Relaxed structures: InGa3P3As

In InGa3P3As, a fraction x of the Ga atoms was replaced by Al. Every composition used one cell of 8 atoms with 3 of these sites, and the atoms and the lattice relaxed.

InGa3P3As (Pm), relaxed in HSE06 (VASP):
{"group": "Pm", "cell": {"a": 6.532, "b": 3.96, "c": 6.875, "beta": 90.01}, "sites": [["As", "1b", 0.132, 0.5, 0.8331], ["Ga", "1a", 0.9967, 0, 0.6646], ["Ga", "1b", 0.5112, 0.5, 0.833], ["Ga", "1b", 0.9961, 0.5, 0.1691], ["In", "1a", 0.4953, 0, 0.3339], ["P", "1a", 0.1058, 0, 0.3343], ["P", "1a", 0.6323, 0, 0.6787], ["P", "1b", 0.6344, 0.5, 0.1532]]}

InGa3P3As (Pm), relaxed in PBEsol (VASP):
{"group": "Pm", "cell": {"a": 6.51, "b": 3.942, "c": 6.845, "beta": 90.01}, "sites": [["As", "1b", 0.1325, 0.5, 0.8332], ["Ga", "1a", 0.9964, 0, 0.6643], ["Ga", "1b", 0.5114, 0.5, 0.8328], ["Ga", "1b", 0.9961, 0.5, 0.1693], ["In", "1a", 0.4947, 0, 0.3342], ["P", "1a", 0.1053, 0, 0.3344], ["P", "1a", 0.6327, 0, 0.6791], ["P", "1b", 0.6349, 0.5, 0.1528]]}

InGa3P3As (Pm), relaxed in MS2 (GPAW):
{"group": "Pm", "cell": {"a": 6.553, "b": 3.971, "c": 6.896, "beta": 90.0}, "sites": [["As", "1b", 0.8681, 0.5, 0.1668], ["Ga", "1a", 0.0029, 0, 0.3349], ["Ga", "1b", 0.0034, 0.5, 0.8316], ["Ga", "1b", 0.49, 0.5, 0.1671], ["In", "1a", 0.5047, 0, 0.6659], ["P", "1a", 0.368, 0, 0.3221], ["P", "1a", 0.8929, 0, 0.6657], ["P", "1b", 0.3661, 0.5, 0.8458]]}

InAlGa2P3As (Pm), relaxed in HSE06 (VASP):
{"group": "Pm", "cell": {"a": 6.534, "b": 3.963, "c": 6.866, "beta": 90.02}, "sites": [["Al", "1b", 0.5121, 0.5, 0.1673], ["As", "1b", 0.1329, 0.5, 0.1673], ["Ga", "1a", 0.9963, 0, 0.3354], ["Ga", "1b", 0.9959, 0.5, 0.8311], ["In", "1a", 0.495, 0, 0.6658], ["P", "1a", 0.1055, 0, 0.666], ["P", "1a", 0.6321, 0, 0.3203], ["P", "1b", 0.6343, 0.5, 0.8468]]}

InAlGa2P3As (Pm), relaxed in PBEsol (VASP):
{"group": "Pm", "cell": {"a": 6.522, "b": 3.952, "c": 6.842, "beta": 90.03}, "sites": [["Al", "1b", 0.5122, 0.5, 0.1675], ["As", "1b", 0.1325, 0.5, 0.1673], ["Ga", "1a", 0.996, 0, 0.3359], ["Ga", "1b", 0.9958, 0.5, 0.8307], ["In", "1a", 0.4943, 0, 0.6656], ["P", "1a", 0.1053, 0, 0.666], ["P", "1a", 0.6329, 0, 0.3207], ["P", "1b", 0.635, 0.5, 0.8462]]}

InAlGa2P3As (Pm), relaxed in r2SCAN (VASP):
{"group": "Pm", "cell": {"a": 6.538, "b": 3.958, "c": 6.861, "beta": 90.03}, "sites": [["Al", "1b", 0.5121, 0.5, 0.1674], ["As", "1b", 0.1332, 0.5, 0.1673], ["Ga", "1a", 0.996, 0, 0.3354], ["Ga", "1b", 0.9955, 0.5, 0.8311], ["In", "1a", 0.4947, 0, 0.6657], ["P", "1a", 0.1051, 0, 0.6658], ["P", "1a", 0.6325, 0, 0.32], ["P", "1b", 0.6349, 0.5, 0.8473]]}

InAlGa2P3As (Pm), relaxed in MS2 (GPAW):
{"group": "Pm", "cell": {"a": 6.551, "b": 3.969, "c": 6.882, "beta": 90.03}, "sites": [["Al", "1b", 0.5122, 0.5, 0.1673], ["As", "1b", 0.1338, 0.5, 0.1674], ["Ga", "1a", 0.9963, 0, 0.3344], ["Ga", "1b", 0.9962, 0.5, 0.8322], ["In", "1a", 0.4949, 0, 0.6656], ["P", "1a", 0.1064, 0, 0.6658], ["P", "1a", 0.6309, 0, 0.3202], ["P", "1b", 0.6333, 0.5, 0.8471]]}

InAlGa2P3As (Pm), relaxed in mBEEF (VASP):
{"group": "Pm", "cell": {"a": 6.532, "b": 3.967, "c": 6.883, "beta": 90.26}, "sites": [["Al", "1b", 0.5124, 0.5, 0.1691], ["As", "1b", 0.1333, 0.5, 0.1658], ["Ga", "1a", 0.9998, 0, 0.3344], ["Ga", "1b", 0.9941, 0.5, 0.8288], ["In", "1a", 0.4944, 0, 0.666], ["P", "1a", 0.1049, 0, 0.6654], ["P", "1a", 0.6327, 0, 0.3216], ["P", "1b", 0.6325, 0.5, 0.8489]]}

InAl2GaP3As (Pm), relaxed in HSE06 (VASP):
{"group": "Pm", "cell": {"a": 6.529, "b": 3.966, "c": 6.87, "beta": 90.03}, "sites": [["Al", "1b", 0.5117, 0.5, 0.1675], ["Al", "1b", 0.9964, 0.5, 0.8305], ["As", "1b", 0.1326, 0.5, 0.1666], ["Ga", "1a", 0.9967, 0, 0.3352], ["In", "1a", 0.4949, 0, 0.6661], ["P", "1a", 0.1049, 0, 0.6663], ["P", "1a", 0.6318, 0, 0.3206], ["P", "1b", 0.635, 0.5, 0.8472]]}

InAl2GaP3As (Pm), relaxed in PBEsol (VASP):
{"group": "Pm", "cell": {"a": 6.521, "b": 3.959, "c": 6.855, "beta": 90.04}, "sites": [["Al", "1b", 0.5118, 0.5, 0.168], ["Al", "1b", 0.9965, 0.5, 0.8302], ["As", "1b", 0.1324, 0.5, 0.1674], ["Ga", "1a", 0.9964, 0, 0.3357], ["In", "1a", 0.4944, 0, 0.6655], ["P", "1a", 0.1049, 0, 0.6657], ["P", "1a", 0.6328, 0, 0.3209], ["P", "1b", 0.6347, 0.5, 0.8467]]}

InAl2GaP3As (Pm), relaxed in MS2 (GPAW):
{"group": "Pm", "cell": {"a": 6.542, "b": 3.964, "c": 6.88, "beta": 90.01}, "sites": [["Al", "1b", 0.5118, 0.5, 0.8322], ["Al", "1b", 0.996, 0.5, 0.1698], ["As", "1b", 0.1333, 0.5, 0.8346], ["Ga", "1a", 0.9972, 0, 0.6656], ["In", "1a", 0.4945, 0, 0.3336], ["P", "1a", 0.105, 0, 0.3328], ["P", "1a", 0.6308, 0, 0.6791], ["P", "1b", 0.6354, 0.5, 0.1522]]}

InAl3P3As (Pm), relaxed in HSE06 (VASP):
{"group": "Pm", "cell": {"a": 6.524, "b": 3.967, "c": 6.874, "beta": 90.03}, "sites": [["Al", "1a", 0.9971, 0, 0.3354], ["Al", "1b", 0.511, 0.5, 0.1672], ["Al", "1b", 0.9969, 0.5, 0.8312], ["As", "1b", 0.1321, 0.5, 0.1672], ["In", "1a", 0.4951, 0, 0.6657], ["P", "1a", 0.1044, 0, 0.6661], ["P", "1a", 0.6325, 0, 0.3201], ["P", "1b", 0.6349, 0.5, 0.8471]]}

InAl3P3As (Pm), relaxed in PBEsol (VASP):
{"group": "Pm", "cell": {"a": 6.522, "b": 3.965, "c": 6.866, "beta": 90.04}, "sites": [["Al", "1a", 0.997, 0, 0.3357], ["Al", "1b", 0.511, 0.5, 0.1674], ["Al", "1b", 0.9972, 0.5, 0.8309], ["As", "1b", 0.1322, 0.5, 0.1673], ["In", "1a", 0.4947, 0, 0.6656], ["P", "1a", 0.1048, 0, 0.6662], ["P", "1a", 0.6323, 0, 0.3204], ["P", "1b", 0.6348, 0.5, 0.8465]]}

InAl3P3As (Pm), relaxed in r2SCAN (VASP):
{"group": "Pm", "cell": {"a": 6.533, "b": 3.967, "c": 6.875, "beta": 90.04}, "sites": [["Al", "1a", 0.997, 0, 0.3354], ["Al", "1b", 0.5107, 0.5, 0.1672], ["Al", "1b", 0.9968, 0.5, 0.8314], ["As", "1b", 0.1324, 0.5, 0.1673], ["In", "1a", 0.4949, 0, 0.6655], ["P", "1a", 0.1041, 0, 0.6661], ["P", "1a", 0.6328, 0, 0.3196], ["P", "1b", 0.6353, 0.5, 0.8475]]}

InAl3P3As (Pm), relaxed in MS2 (GPAW):
{"group": "Pm", "cell": {"a": 6.532, "b": 3.966, "c": 6.878, "beta": 90.03}, "sites": [["Al", "1a", 0.9971, 0, 0.3356], ["Al", "1b", 0.511, 0.5, 0.1673], ["Al", "1b", 0.9968, 0.5, 0.8311], ["As", "1b", 0.1323, 0.5, 0.1672], ["In", "1a", 0.4946, 0, 0.6654], ["P", "1a", 0.1041, 0, 0.6661], ["P", "1a", 0.6329, 0, 0.32], ["P", "1b", 0.6351, 0.5, 0.8474]]}

InAl3P3As (Pm), relaxed in mBEEF (VASP):
{"group": "Pm", "cell": {"a": 6.523, "b": 3.962, "c": 6.878, "beta": 90.04}, "sites": [["Al", "1a", 0.9973, 0, 0.336], ["Al", "1b", 0.5111, 0.5, 0.1668], ["Al", "1b", 0.9965, 0.5, 0.8318], ["As", "1b", 0.1322, 0.5, 0.1675], ["In", "1a", 0.495, 0, 0.6648], ["P", "1a", 0.104, 0, 0.6665], ["P", "1a", 0.6329, 0, 0.3194], ["P", "1b", 0.635, 0.5, 0.8473]]}
